Computed properties of MnNi5Cu6 (Immm)

This crystal was derived from MnNi5Zn6 (Immm) by replacing Zn by Cu.

We optimised the atoms and lattice with plane-wave PBEsol, keeping the symmetry. For comparison we relaxed it with the machine-learned potential SevenNet-0 and r2SCAN.

Computing times, on virtual CPUs of a shared AMD EPYC server
Method | k-points | One run
PBEsol | 9×9×9 | 2.6 min on 2 CPUs
r2SCAN | 9×9×9 | 2.1 min on 2 CPUs
SevenNet-0 | n/a | under 1 s on 1 CPU
PBEsol+DMFT (w2dynamics) | 10×10×10 | not given
One run is the wall time to compute the 12-atom cell from scratch, at fixed geometry with those k-points, plus any analysis of its bands, orbitals and charges, which differs between methods. DMFT's k-points and times are for primitive cells, which can have fewer atoms, and one run covers its bands and all the iterations of its loop.

The formation energy's elemental references include antiferromagnetic fcc Mn. The density of states is a broadened average over interpolated bands, and can be 20% or more from the value at the Fermi level itself. Bulk MnNi5Cu6 was computed with parallel spins. At its relaxed geometry under PBEsol, the lower of two antiparallel starts ends within 15 meV per magnetic atom, so the true order is left open.

{"space_group": "Immm (No. 71)", "abc_angstrom": [3.514, 7.137, 10.527], "angles": [90, 90, 90], "sites": [["Mn", "2a", 0, 0, 0], ["Ni", "2d", 0, 0.5, 0], ["Ni", "4i", 0, 0, 0.3318], ["Ni", "4j", 0.5, 0, 0.1639], ["Cu", "4h", 0, 0.2424, 0.5], ["Cu", "8l", 0, 0.2538, 0.1681]]}

Formation energy (eV/atom): PBEsol gives 0.045, SevenNet-0 gives 0.033
Spin moment per atom (μB): PBEsol gives 0.39, r2SCAN gives 0.50
Volume per atom (Å³): PBEsol gives 11.00, SevenNet-0 gives 11.55
Bulk modulus (GPa): PBEsol gives 188, SevenNet-0 gives 148
Density of states within 0.4 eV of E_F (states/eV per atom): PBEsol gives 1.01, r2SCAN gives 0.85
Shear modulus (GPa): PBEsol gives 70, SevenNet-0 gives 46

It has no band gap in PBEsol, and the states at the Fermi level are mainly Ni d. Dynamical mean-field theory (PBEsol+DMFT in w2dynamics; U = 6 eV and J = 0.76 eV on Mn d; U = 8.5 eV and J = 0.93 eV on Ni d) describes the paramagnet at 600 K. Such results depend on U and J. The paramagnet is a metal whose carriers scatter off the localised d electrons of Mn, so no mass enhancement is given. It has unscreened d moments of up to 3.5 μB.

At 0 K, PBEsol finds no imaginary vibration at the zone centre. In PBEsol it is unstable against its elements.